Relaxed structures: In4AsPBi2

Biaxial strain was applied to In4AsPBi2 in the (001) plane. Positive strain is tensile. The atoms and the rest of the lattice relaxed, so that the only stress is the imposed one.

In4AsPBi2 (I-4), relaxed in N12 (VASP):
{"group": "I-4", "cell": {"a": 6.385, "c": 12.58}, "sites": [["As", "2b", 0, 0, 0.5], ["Bi", "2a", 0, 0, 0], ["Bi", "2c", 0, 0.5, 0.25], ["In", "8g", 0.2097, 0.7431, 0.6274], ["P", "2d", 0, 0.5, 0.75]]}

In4AsPBi2 (I-4), -0.75% biaxial strain in the (001) plane, relaxed in r2SCAN (our DFT code):
{"group": "I-4", "cell": {"a": 6.344, "c": 12.743}, "sites": [["As", "2b", 0, 0, 0.5], ["Bi", "2a", 0, 0, 0], ["Bi", "2c", 0, 0.5, 0.25], ["In", "8g", 0.2127, 0.7442, 0.6271], ["P", "2d", 0, 0.5, 0.75]]}

In4AsPBi2 (I-4), -0.75% biaxial strain in the (001) plane, relaxed in PBEsol (our DFT code):
{"group": "I-4", "cell": {"a": 6.314, "c": 12.674}, "sites": [["As", "2b", 0, 0, 0.5], ["Bi", "2a", 0, 0, 0], ["Bi", "2c", 0, 0.5, 0.25], ["In", "8g", 0.2122, 0.744, 0.6272], ["P", "2d", 0, 0.5, 0.75]]}

In4AsPBi2 (I-4), -0.75% biaxial strain in the (001) plane, relaxed in HSE06 (VASP):
{"group": "I-4", "cell": {"a": 6.329, "c": 12.69}, "sites": [["As", "2b", 0, 0, 0.5], ["Bi", "2a", 0, 0, 0], ["Bi", "2c", 0, 0.5, 0.25], ["In", "8g", 0.213, 0.7442, 0.6271], ["P", "2d", 0, 0.5, 0.75]]}

In4AsPBi2 (I-4), +0.75% biaxial strain in the (001) plane, relaxed in r2SCAN (our DFT code):
{"group": "I-4", "cell": {"a": 6.439, "c": 12.53}, "sites": [["As", "2b", 0, 0, 0.5], ["Bi", "2a", 0, 0, 0], ["Bi", "2c", 0, 0.5, 0.25], ["In", "8g", 0.213, 0.7442, 0.6271], ["P", "2d", 0, 0.5, 0.75]]}

In4AsPBi2 (I-4), +0.75% biaxial strain in the (001) plane, relaxed in PBEsol (our DFT code):
{"group": "I-4", "cell": {"a": 6.41, "c": 12.452}, "sites": [["As", "2b", 0, 0, 0.5], ["Bi", "2a", 0, 0, 0], ["Bi", "2c", 0, 0.5, 0.25], ["In", "8g", 0.2125, 0.744, 0.6272], ["P", "2d", 0, 0.5, 0.75]]}

In4AsPBi2 (I-4), +0.75% biaxial strain in the (001) plane, relaxed in HSE06 (VASP):
{"group": "I-4", "cell": {"a": 6.425, "c": 12.544}, "sites": [["As", "2b", 0, 0, 0.5], ["Bi", "2a", 0, 0, 0], ["Bi", "2c", 0, 0.5, 0.25], ["In", "8g", 0.2133, 0.7442, 0.6271], ["P", "2d", 0, 0.5, 0.75]]}

In4AsPBi2 (I-4), +1.5% biaxial strain in the (001) plane, relaxed in r2SCAN (our DFT code):
{"group": "I-4", "cell": {"a": 6.487, "c": 12.422}, "sites": [["As", "2b", 0, 0, 0.5], ["Bi", "2a", 0, 0, 0], ["Bi", "2c", 0, 0.5, 0.25], ["In", "8g", 0.2132, 0.7442, 0.6271], ["P", "2d", 0, 0.5, 0.75]]}

In4AsPBi2 (I-4), +1.5% biaxial strain in the (001) plane, relaxed in PBEsol (our DFT code):
{"group": "I-4", "cell": {"a": 6.457, "c": 12.338}, "sites": [["As", "2b", 0, 0, 0.5], ["Bi", "2a", 0, 0, 0], ["Bi", "2c", 0, 0.5, 0.25], ["In", "8g", 0.2127, 0.744, 0.6272], ["P", "2d", 0, 0.5, 0.75]]}

In4AsPBi2 (I-4), +1.5% biaxial strain in the (001) plane, relaxed in N12 (VASP):
{"group": "I-4", "cell": {"a": 6.481, "c": 12.368}, "sites": [["As", "2b", 0, 0, 0.5], ["Bi", "2a", 0, 0, 0], ["Bi", "2c", 0, 0.5, 0.25], ["In", "8g", 0.2099, 0.7431, 0.6275], ["P", "2d", 0, 0.5, 0.75]]}

In4AsPBi2 (I-4), +1.5% biaxial strain in the (001) plane, relaxed in HSE06 (VASP):
{"group": "I-4", "cell": {"a": 6.473, "c": 12.45}, "sites": [["As", "2b", 0, 0, 0.5], ["Bi", "2a", 0, 0, 0], ["Bi", "2c", 0, 0.5, 0.25], ["In", "8g", 0.2134, 0.7442, 0.6271], ["P", "2d", 0, 0.5, 0.75]]}

In4AsPBi2 (I-4), +1.5% biaxial strain in the (001) plane, other dimensions held, relaxed in r2SCAN (our DFT code):
{"group": "I-4", "cell": {"a": 6.487, "c": 12.638}, "sites": [["As", "2b", 0, 0, 0.5], ["Bi", "2a", 0, 0, 0], ["Bi", "2c", 0, 0.5, 0.25], ["In", "8g", 0.2131, 0.7442, 0.6271], ["P", "2d", 0, 0.5, 0.75]]}

In4AsPBi2 (I-4), +1.5% biaxial strain in the (001) plane, other dimensions held, relaxed in PBEsol (our DFT code):
{"group": "I-4", "cell": {"a": 6.457, "c": 12.564}, "sites": [["As", "2b", 0, 0, 0.5], ["Bi", "2a", 0, 0, 0], ["Bi", "2c", 0, 0.5, 0.25], ["In", "8g", 0.2126, 0.7439, 0.6272], ["P", "2d", 0, 0.5, 0.75]]}

In4AsPBi2 (I-4), +1.5% biaxial strain in the (001) plane, other dimensions held, relaxed in HSE06 (VASP):
{"group": "I-4", "cell": {"a": 6.473, "c": 12.606}, "sites": [["As", "2b", 0, 0, 0.5], ["Bi", "2a", 0, 0, 0], ["Bi", "2c", 0, 0.5, 0.25], ["In", "8g", 0.2134, 0.7442, 0.6271], ["P", "2d", 0, 0.5, 0.75]]}
